Relaxed structures: Mg4Mn4Si3Ge

A uniaxial stress strained Mg4Mn4Si3Ge along [110]. Positive strain is tensile. Indices refer to the conventional cell of the ordered crystal (I4mm). On the tetragonal axes of the simpler crystal in which Ge and Si aren't told apart, [110] is of the type <100>. The atoms and the rest of the lattice relaxed, so that the only stress is the imposed one.

Mg4Mn4Si3Ge (I4mm), spin-polarized, not the ground state, relaxed in r2SCAN+rVV10:
{"group": "I4mm", "cell": {"a": 5.429, "c": 12.859}, "sites": [["Ge", "2a", 0, 0, 0.128], ["Mg", "2a", 0, 0, 0.4196], ["Mg", "2a", 0, 0, 0.9162], ["Mg", "4b", 0, 0.5, 0.0815], ["Mn", "8c", 0.2496, 0.2496, 0.7513], ["Si", "2a", 0, 0, 0.6364], ["Si", "4b", 0, 0.5, 0.3658]]}

Mg4Mn4Si3Ge (I4mm), spin-polarized, not the ground state, relaxed in HSE06 (doubtful):
{"group": "I4mm", "cell": {"a": 5.741, "c": 13.218}, "sites": [["Ge", "2a", 0, 0, 0.1243], ["Mg", "2a", 0, 0, 0.4226], ["Mg", "2a", 0, 0, 0.9202], ["Mg", "4b", 0, 0.5, 0.0779], ["Mn", "8c", 0.2478, 0.2478, 0.751], ["Si", "2a", 0, 0, 0.6271], ["Si", "4b", 0, 0.5, 0.373]]}

Mg4Mn4Si3Ge (I4mm), spin-polarized, not the ground state, relaxed in HISS (doubtful):
{"group": "I4mm", "cell": {"a": 5.782, "c": 13.314}, "sites": [["Ge", "2a", 0, 0, 0.1233], ["Mg", "2a", 0, 0, 0.4244], ["Mg", "2a", 0, 0, 0.9221], ["Mg", "4b", 0, 0.5, 0.0762], ["Mn", "8c", 0.2489, 0.2489, 0.7508], ["Si", "2a", 0, 0, 0.6266], ["Si", "4b", 0, 0.5, 0.374]]}

Mg4Mn4Si3Ge (I4mm), +0.5% uniaxial strain along [110], spin-polarized, not the ground state, relaxed in r2SCAN (doubtful: the cells may be in different spin or electronic states, so their differences needn't come from the stated change):
{"group": "Fmm2", "cell": {"a": 7.745, "b": 7.88, "c": 12.903}, "sites": [["Ge", "4a", 0, 0, 0.8725], ["Mg", "4a", 0, 0, 0.0831], ["Mg", "4a", 0, 0, 0.5798], ["Mg", "8b", 0.25, 0.25, 0.4192], ["Mn", "8c", 0, 0.249, 0.2492], ["Mn", "8d", 0.2493, 0, 0.2482], ["Si", "4a", 0, 0, 0.3651], ["Si", "8b", 0.25, 0.25, 0.1332]]}

Mg4Mn4Si3Ge (I4mm), +1% uniaxial strain along [110], spin-polarized, not the ground state, relaxed in r2SCAN (doubtful: the cells may be in different spin or electronic states, so their differences needn't come from the stated change):
{"group": "Fmm2", "cell": {"a": 7.783, "b": 7.904, "c": 12.886}, "sites": [["Ge", "4a", 0, 0, 0.8726], ["Mg", "4a", 0, 0, 0.0832], ["Mg", "4a", 0, 0, 0.5799], ["Mg", "8b", 0.25, 0.25, 0.419], ["Mn", "8c", 0, 0.249, 0.2492], ["Mn", "8d", 0.2493, 0, 0.2483], ["Si", "4a", 0, 0, 0.3653], ["Si", "8b", 0.25, 0.25, 0.133]]}

Mg4Mn4Si3Ge (I4mm), +1% uniaxial strain along [110], spin-polarized, not the ground state, relaxed in PBEsol:
{"group": "Fmm2", "cell": {"a": 7.549, "b": 7.664, "c": 12.692}, "sites": [["Ge", "4a", 0, 0, 0.6312], ["Mg", "4a", 0, 0, 0.4151], ["Mg", "4a", 0, 0, 0.9194], ["Mg", "8b", 0.25, 0.25, 0.0821], ["Mn", "8c", 0, 0.25, 0.7507], ["Mn", "8d", 0.2496, 0, 0.7519], ["Si", "4a", 0, 0, 0.1405], ["Si", "8b", 0.25, 0.25, 0.3622]]}

Mg4Mn4Si3Ge (I4mm), +1% uniaxial strain along [110], spin-polarized, not the ground state, relaxed in HSE06 (doubtful):
{"group": "Fmm2", "cell": {"a": 8.102, "b": 8.197, "c": 13.194}, "sites": [["Ge", "4a", 0, 0, 0.6245], ["Mg", "4a", 0, 0, 0.4201], ["Mg", "4a", 0, 0, 0.9225], ["Mg", "8b", 0.25, 0.25, 0.078], ["Mn", "8c", 0, 0.2476, 0.2507], ["Mn", "8d", 0.2478, 0, 0.2513], ["Si", "4a", 0, 0, 0.1272], ["Si", "8b", 0.25, 0.25, 0.3729]]}

Mg4Mn4Si3Ge (I4mm), +1% uniaxial strain along [110], spin-polarized, not the ground state, relaxed in HISS (doubtful):
{"group": "Fmm2", "cell": {"a": 8.161, "b": 8.26, "c": 13.288}, "sites": [["Ge", "4a", 0, 0, 0.6236], ["Mg", "4a", 0, 0, 0.4221], ["Mg", "4a", 0, 0, 0.9242], ["Mg", "8b", 0.25, 0.25, 0.0763], ["Mn", "8c", 0, 0.2488, 0.2505], ["Mn", "8d", 0.2489, 0, 0.2511], ["Si", "4a", 0, 0, 0.1267], ["Si", "8b", 0.25, 0.25, 0.3738]]}

Mg4Mn4Si3Ge (I4mm), +1.5% uniaxial strain along [110], spin-polarized, not the ground state, relaxed in r2SCAN (doubtful: the cells may be in different spin or electronic states, so their differences needn't come from the stated change):
{"group": "Fmm2", "cell": {"a": 7.822, "b": 7.914, "c": 12.869}, "sites": [["Ge", "4a", 0, 0, 0.8725], ["Mg", "4a", 0, 0, 0.0834], ["Mg", "4a", 0, 0, 0.5801], ["Mg", "8b", 0.25, 0.25, 0.4189], ["Mn", "8c", 0, 0.249, 0.249], ["Mn", "8d", 0.2492, 0, 0.2484], ["Si", "4a", 0, 0, 0.3654], ["Si", "8b", 0.25, 0.25, 0.133]]}

Mg4Mn4Si3Ge (I4mm), +1.5% uniaxial strain along [110], spin-polarized, not the ground state, relaxed in PBEsol:
{"group": "Fmm2", "cell": {"a": 7.529, "b": 7.702, "c": 12.685}, "sites": [["Ge", "4a", 0, 0, 0.6312], ["Mg", "4a", 0, 0, 0.415], ["Mg", "4a", 0, 0, 0.9194], ["Mg", "8b", 0.25, 0.25, 0.0822], ["Mn", "8c", 0, 0.2499, 0.2505], ["Mn", "8d", 0.2495, 0, 0.7522], ["Si", "4a", 0, 0, 0.1406], ["Si", "8b", 0.25, 0.25, 0.3621]]}

Mg4Mn4Si3Ge (I4mm), +1.5% uniaxial strain along [110], spin-polarized, not the ground state, relaxed in HSE06 (doubtful):
{"group": "Fmm2", "cell": {"a": 8.094, "b": 8.238, "c": 13.186}, "sites": [["Ge", "4a", 0, 0, 0.6246], ["Mg", "4a", 0, 0, 0.4201], ["Mg", "4a", 0, 0, 0.9225], ["Mg", "8b", 0.25, 0.25, 0.078], ["Mn", "8c", 0, 0.2475, 0.2504], ["Mn", "8d", 0.2478, 0, 0.2516], ["Si", "4a", 0, 0, 0.1272], ["Si", "8b", 0.25, 0.25, 0.3728]]}

Mg4Mn4Si3Ge (I4mm), +1.5% uniaxial strain along [110], spin-polarized, not the ground state, relaxed in HISS (doubtful):
{"group": "Fmm2", "cell": {"a": 8.154, "b": 8.301, "c": 13.277}, "sites": [["Ge", "4a", 0, 0, 0.6237], ["Mg", "4a", 0, 0, 0.422], ["Mg", "4a", 0, 0, 0.9242], ["Mg", "8b", 0.25, 0.25, 0.0763], ["Mn", "8c", 0, 0.2487, 0.2502], ["Mn", "8d", 0.2489, 0, 0.2514], ["Si", "4a", 0, 0, 0.1268], ["Si", "8b", 0.25, 0.25, 0.3737]]}

Mg4Mn4Si3Ge (I4mm), +1.5% uniaxial strain along [110], other dimensions held, spin-polarized, not the ground state, relaxed in r2SCAN (doubtful: the cells may be in different spin or electronic states, so their differences needn't come from the stated change):
{"group": "Fmm2", "cell": {"a": 7.706, "b": 7.822, "c": 12.886}, "sites": [["Ge", "4a", 0, 0, 0.6276], ["Mg", "4a", 0, 0, 0.4168], ["Mg", "4a", 0, 0, 0.9202], ["Mg", "8b", 0.25, 0.25, 0.0809], ["Mn", "8c", 0, 0.2491, 0.2507], ["Mn", "8d", 0.2495, 0, 0.252], ["Si", "4a", 0, 0, 0.1355], ["Si", "8b", 0.25, 0.25, 0.3664]]}

Mg4Mn4Si3Ge (I4mm), +1.5% uniaxial strain along [110], other dimensions held, spin-polarized, not the ground state, relaxed in PBEsol:
{"group": "Fmm2", "cell": {"a": 7.588, "b": 7.702, "c": 12.709}, "sites": [["Ge", "4a", 0, 0, 0.6316], ["Mg", "4a", 0, 0, 0.4148], ["Mg", "4a", 0, 0, 0.9191], ["Mg", "8b", 0.25, 0.25, 0.0824], ["Mn", "8c", 0, 0.25, 0.7508], ["Mn", "8d", 0.2496, 0, 0.7519], ["Si", "4a", 0, 0, 0.141], ["Si", "8b", 0.25, 0.25, 0.3617]]}

Mg4Mn4Si3Ge (I4mm), +1.5% uniaxial strain along [110], other dimensions held, spin-polarized, not the ground state, relaxed in r2SCAN+rVV10 (doubtful: the cells may be in different spin or electronic states, so their differences needn't come from the stated change):
{"group": "Fmm2", "cell": {"a": 7.678, "b": 7.793, "c": 12.856}, "sites": [["Ge", "4a", 0, 0, 0.6278], ["Mg", "4a", 0, 0, 0.4165], ["Mg", "4a", 0, 0, 0.9198], ["Mg", "8b", 0.25, 0.25, 0.0812], ["Mn", "8c", 0, 0.2491, 0.2507], ["Mn", "8d", 0.2495, 0, 0.252], ["Si", "4a", 0, 0, 0.1358], ["Si", "8b", 0.25, 0.25, 0.3661]]}

Mg4Mn4Si3Ge (I4mm), +1.5% uniaxial strain along [110], other dimensions held, spin-polarized, not the ground state, relaxed in HSE06 (doubtful):
{"group": "Fmm2", "cell": {"a": 8.116, "b": 8.238, "c": 13.218}, "sites": [["Ge", "4a", 0, 0, 0.6247], ["Mg", "4a", 0, 0, 0.4202], ["Mg", "4a", 0, 0, 0.9225], ["Mg", "8b", 0.25, 0.25, 0.0778], ["Mn", "8c", 0, 0.2476, 0.2507], ["Mn", "8d", 0.2478, 0, 0.2514], ["Si", "4a", 0, 0, 0.1273], ["Si", "8b", 0.25, 0.25, 0.3727]]}

Mg4Mn4Si3Ge (I4mm), +1.5% uniaxial strain along [110], other dimensions held, spin-polarized, not the ground state, relaxed in HISS (doubtful):
{"group": "Fmm2", "cell": {"a": 8.178, "b": 8.301, "c": 13.313}, "sites": [["Ge", "4a", 0, 0, 0.6238], ["Mg", "4a", 0, 0, 0.4222], ["Mg", "4a", 0, 0, 0.9243], ["Mg", "8b", 0.25, 0.25, 0.0761], ["Mn", "8c", 0, 0.2487, 0.2504], ["Mn", "8d", 0.2489, 0, 0.2512], ["Si", "4a", 0, 0, 0.1269], ["Si", "8b", 0.25, 0.25, 0.3736]]}
